Relaxed structures: TiHfCN

In TiHfCN, every N atom was replaced by P or As. Each began in the structure of TiHfCN, and the atoms and the lattice relaxed within its symmetry.

TiHfCN (P3m1), relaxed in r2SCAN (our DFT code):
{"group": "P3m1", "cell": {"a": 3.091, "c": 5.324}, "sites": [["C", "1a", 0, 0, 0.5128], ["Hf", "1b", "1/3", "2/3", 0.2527], ["N", "1a", 0, 0, 0.9911], ["Ti", "1c", "2/3", "1/3", 0.7434]]}

TiHfCN (P3m1), relaxed in revTPSS (VASP):
{"group": "P3m1", "cell": {"a": 3.086, "c": 5.308}, "sites": [["C", "1a", 0, 0, 0.5119], ["Hf", "1b", "1/3", "2/3", 0.2527], ["N", "1a", 0, 0, 0.9908], ["Ti", "1c", "2/3", "1/3", 0.7447]]}

TiHfCP (P3m1), relaxed in PBEsol (our DFT code):
{"group": "P3m1", "cell": {"a": 3.282, "c": 5.838}, "sites": [["C", "1a", 0, 0, 0.5125], ["Hf", "1b", "1/3", "2/3", 0.2974], ["P", "1a", 0, 0, 0.9827], ["Ti", "1c", "2/3", "1/3", 0.7073]]}

TiHfCP (P3m1), relaxed in revTPSS (VASP):
{"group": "P3m1", "cell": {"a": 3.29, "c": 5.883}, "sites": [["C", "1a", 0, 0, 0.5108], ["Hf", "1b", "1/3", "2/3", 0.2976], ["P", "1a", 0, 0, 0.9838], ["Ti", "1c", "2/3", "1/3", 0.7078]]}

TiHfCAs (P3m1), relaxed in PBEsol (our DFT code):
{"group": "P3m1", "cell": {"a": 3.239, "c": 6.337}, "sites": [["As", "1a", 0, 0, 0.9859], ["C", "1a", 0, 0, 0.5115], ["Hf", "1b", "1/3", "2/3", 0.3156], ["Ti", "1c", "2/3", "1/3", 0.687]]}

TiHfCAs (P3m1), relaxed in revTPSS (VASP):
{"group": "P3m1", "cell": {"a": 3.251, "c": 6.347}, "sites": [["As", "1a", 0, 0, 0.9865], ["C", "1a", 0, 0, 0.5102], ["Hf", "1b", "1/3", "2/3", 0.3149], ["Ti", "1c", "2/3", "1/3", 0.6884]]}
